W3Nb3PtAg (Pmmm)

W3Nb3PtAg was built from W3Mo3PtAg (Pmmm; itself made from Mo3Pt by substitution) by replacing Mo by Nb.

Method
Structure relaxed by r2SCAN in our DFT code. Relaxed separately: PBEsol (our DFT code), the machine-learned potential PET-MAD-S 1.6 and LDA (VASP).

Computing times, on virtual CPUs of a shared Intel Xeon (Granite Rapids) server
Method | k-points | One run
r2SCAN (our DFT code) | 9×9×5 | 3.8 min on 1 CPU
PBEsol (our DFT code) | 9×9×5 | 93 s on 1 CPU
LDA (VASP) | 9×9×5 | not given
r2SCAN+SOC (our DFT code) | 9×9×5 | 2.2 min on 8 CPUs
PET-MAD-S 1.6 | n/a | under 1 s on 1 CPU
One run is the wall time to compute the 8-atom cell from scratch, at fixed geometry with those k-points, plus any analysis of its bands, orbitals and charges, which differs between methods.

The cell's proportions changed by 28% as it relaxed. A machine-learned potential finds that this structure, once disturbed, distorts and gains at least 12 meV per atom. The density of states is a broadened average over interpolated bands, and can be 20% or more from the value at the Fermi level itself.

Properties
Property | r2SCAN | PBEsol | PET-MAD-S 1.6 | LDA
Formation energy (eV/atom) | 0.108 | 0.088 | 0.082 | 0.095
Volume per atom (Å³) | 16.67 | 16.34 | 16.68 | 16.13
Bulk modulus (GPa) | 235 | 242 | 211 | n/a
Density of states at E_F (states/eV per atom) | 0.92 | 0.97 | n/a | 0.96
Shear modulus (GPa) | 58 | 60 | 67 | n/a
Debye temperature from elasticity (K) | 266 | 272 | 286 | n/a
Highest phonon at Γ (cm⁻¹) | n/a | 237 | 231 | n/a

It has no band gap in r2SCAN, and the states at the Fermi level are mainly Nb d and W d.

Stability
At 0 K, PBEsol finds no imaginary vibration at the zone centre, though PET-MAD-S 1.6 finds it unstable, with imaginary vibration in a supercell of 64 atoms (down to 73i cm⁻¹). In r2SCAN it is unstable against its elements.

Structure
data_W3Nb3PtAg
_symmetry_space_group_name_H-M 'Pmmm'
_symmetry_Int_Tables_number 47
_cell_length_a 3.402
_cell_length_b 4.438
_cell_length_c 8.834
_cell_angle_alpha 90
_cell_angle_beta 90
_cell_angle_gamma 90
loop_
_atom_site_label
_atom_site_fract_x
_atom_site_fract_y
_atom_site_fract_z
Nb1 0.5 0 0.2496
Nb2 0.5 0.5 0.5
Ag1 0 0 0
W1 0.5 0.5 0
W2 0 0.5 0.2449
Pt1 0 0 0.5